Relaxed structures: LaS

In LaS, a fraction x of the La atoms was replaced by Sc. Every composition used one cell of 6 atoms with 3 of these sites, and the atoms and the lattice relaxed.

LaS (Immm), relaxed in PBEsol (VASP):
{"group": "Immm", "cell": {"a": 4.103, "b": 4.104, "c": 5.803}, "sites": [["La", "2a", 0, 0, 0], ["S", "2c", 0, 0, 0.5]]}

LaS (Immm), relaxed in PBE (CP2K):
{"group": "Immm", "cell": {"a": 4.167, "b": 4.17, "c": 5.895}, "sites": [["La", "2a", 0, 0, 0], ["S", "2c", 0, 0, 0.5]]}

La2ScS3 (Immm), relaxed in PBE (CP2K):
{"group": "Immm", "cell": {"a": 3.962, "b": 5.747, "c": 12.135}, "sites": [["La", "4i", 0, 0, 0.3279], ["S", "2d", 0, 0.5, 0], ["S", "4j", 0, 0.5, 0.354], ["Sc", "2a", 0, 0, 0]]}

LaSc2S3 (Immm), relaxed in PBE (CP2K):
{"group": "Immm", "cell": {"a": 3.796, "b": 5.548, "c": 11.63}, "sites": [["La", "2c", 0, 0, 0.5], ["S", "2b", 0, 0.5, 0.5], ["S", "4j", 0, 0.5, 0.1884], ["Sc", "4i", 0, 0, 0.1589]]}

ScS (started in Immm), relaxed in PBE (CP2K):
{"group": "I4/mmm", "cell": {"a": 3.679, "c": 5.206}, "sites": [["S", "2b", 0, 0, 0.5], ["Sc", "2a", 0, 0, 0]]}
